BaSrPd4Bi4 (C2/m)

This crystal was derived from BaSrPd4As4 (C2/m; itself made from BaNi2As2 by substitution) by replacing As by Bi.

How was it computed?
The geometry is from PBE (420 eV cutoff) under symmetry constraints. Values from the machine-learned potential PET-OMAD-S follow a separate relaxation.

Computing times, on virtual CPUs of a shared Intel Xeon (Granite Rapids) server
Method | k-points | One run
PBE | 8×8×4 | 4.2 min on 1 CPU
r2SCAN | 8×8×4 | 2.9 min on 2 CPUs
PET-OMAD-S | n/a | under 1 s on 1 CPU
One run is the wall time to compute the 10-atom cell from scratch, at fixed geometry with those k-points, plus any analysis of its bands, orbitals and charges, which differs between methods.

The density of states is a broadened average over interpolated bands, and can be 20% or more from the value at the Fermi level itself.

Where are the atoms?
The crystal is monoclinic (C2/m). Its primitive cell in fractional coordinates:
a, b, c = 6.699, 6.699, 10.446 Å; α, β, γ = 117.35°, 117.35°, 41.9°
Bi 0.6445 0.6445 0.3587
Bi 0.3476 0.3476 0.1428
Bi 0.6524 0.6524 0.8572
Bi 0.3555 0.3555 0.6413
Sr 0 0 0
Pd 0.2408 0.2408 0.3242
Pd 0.7377 0.7377 0.1638
Pd 0.2623 0.2623 0.8362
Pd 0.7592 0.7592 0.6758
Ba 0 0 0.5

What does the calculation predict?
Property | Method and value
Formation energy (eV/atom) | PBE gives −0.605, PET-OMAD-S gives −0.626
Volume per atom (Å³) | PBE gives 27.26, PET-OMAD-S gives 25.69
Bulk modulus (GPa) | PET-OMAD-S gives 61
Density of states at E_F (states/eV per atom) | PBE gives 0.52

It has no band gap in PBE, and the states at the Fermi level are mainly Pd d and Bi p.

What is known of its stability?
At 0 K, PET-OMAD-S finds no imaginary vibration in a supercell of 40 atoms.